Relaxed structures: AlF3

In AlF3, every Al atom was replaced by Ga, Pd or In. Each began in the structure of AlF3, and the atoms and the lattice relaxed within its symmetry.

AlF3 (R-3c), relaxed in PBEsol (Quantum ESPRESSO):
{"group": "R-3c", "cell": {"a": 4.973, "c": 12.524}, "sites": [["Al", "6b", 0, 0, 0], ["F", "18e", 0, 0.4283, 0.25]]}

PdF3 (R-3c), relaxed in PBEsol (Quantum ESPRESSO):
{"group": "R-3c", "cell": {"a": 5.12, "c": 14.097}, "sites": [["F", "18e", 0, 0.3647, 0.25], ["Pd", "6b", 0, 0, 0]]}

InF3 (R-3c), relaxed in PBEsol (Quantum ESPRESSO):
{"group": "R-3c", "cell": {"a": 5.41, "c": 14.435}, "sites": [["F", "18e", 0, 0.3813, 0.25], ["In", "6b", 0, 0, 0]]}

GaF3 (R-3c), held on the lattice of AlF3, relaxed in PBEsol (Quantum ESPRESSO):
{"group": "R-3c", "cell": {"a": 4.976, "c": 12.524}, "sites": [["F", "18e", 0, 0.3705, 0.25], ["Ga", "6b", 0, 0, 0]]}
